Relaxed structures: Cd3ZnSe3Te

In Cd3ZnSe3Te, every Cd atom was replaced by Mg, Hg or Pb. Each began in the structure of Cd3ZnSe3Te, and the atoms and the lattice relaxed within its symmetry.

Cd3ZnSe3Te (Pmm2), relaxed in PBEsol (VASP):
{"group": "Pmm2", "cell": {"a": 4.281, "b": 4.31, "c": 12.195}, "sites": [["Cd", "1a", 0, 0, 0.5052], ["Cd", "1d", 0.5, 0.5, 0.2538], ["Cd", "1d", 0.5, 0.5, 0.7558], ["Se", "1b", 0, 0.5, 0.6296], ["Se", "1c", 0.5, 0, 0.3787], ["Se", "1c", 0.5, 0, 0.8812], ["Te", "1b", 0, 0.5, 0.1087], ["Zn", "1a", 0, 0, 0.987]]}

Cd3ZnSe3Te (Pmm2), relaxed in vdW-DF (SIESTA):
{"group": "Pmm2", "cell": {"a": 4.462, "b": 4.486, "c": 12.663}, "sites": [["Cd", "1a", 0, 0, 0.5053], ["Cd", "1d", 0.5, 0.5, 0.2548], ["Cd", "1d", 0.5, 0.5, 0.7546], ["Se", "1b", 0, 0.5, 0.6293], ["Se", "1c", 0.5, 0, 0.3795], ["Se", "1c", 0.5, 0, 0.8796], ["Te", "1b", 0, 0.5, 0.1102], ["Zn", "1a", 0, 0, 0.9867]]}

Mg3ZnSe3Te (Pmm2), relaxed in PBEsol (VASP):
{"group": "Pmm2", "cell": {"a": 4.21, "b": 4.249, "c": 11.954}, "sites": [["Mg", "1a", 0, 0, 0.5067], ["Mg", "1d", 0.5, 0.5, 0.2602], ["Mg", "1d", 0.5, 0.5, 0.752], ["Se", "1b", 0, 0.5, 0.628], ["Se", "1c", 0.5, 0, 0.3823], ["Se", "1c", 0.5, 0, 0.8734], ["Te", "1b", 0, 0.5, 0.1123], ["Zn", "1a", 0, 0, 0.9852]]}

Hg3ZnSe3Te (Pmm2), relaxed in r2SCAN (GPAW):
{"group": "Pmm2", "cell": {"a": 4.329, "b": 4.366, "c": 12.412}, "sites": [["Hg", "1a", 0, 0, 0.5049], ["Hg", "1d", 0.5, 0.5, 0.2508], ["Hg", "1d", 0.5, 0.5, 0.758], ["Se", "1b", 0, 0.5, 0.6305], ["Se", "1c", 0.5, 0, 0.3771], ["Se", "1c", 0.5, 0, 0.8849], ["Te", "1b", 0, 0.5, 0.1063], ["Zn", "1a", 0, 0, 0.9875]]}

Mg3ZnSe3Te (Pmm2), held on the lattice of Cd3ZnSe3Te, relaxed in PBEsol (VASP):
{"group": "Pmm2", "cell": {"a": 4.281, "b": 4.31, "c": 12.195}, "sites": [["Mg", "1a", 0, 0, 0.5064], ["Mg", "1d", 0.5, 0.5, 0.2594], ["Mg", "1d", 0.5, 0.5, 0.7521], ["Se", "1b", 0, 0.5, 0.6281], ["Se", "1c", 0.5, 0, 0.382], ["Se", "1c", 0.5, 0, 0.874], ["Te", "1b", 0, 0.5, 0.1121], ["Zn", "1a", 0, 0, 0.9857]]}
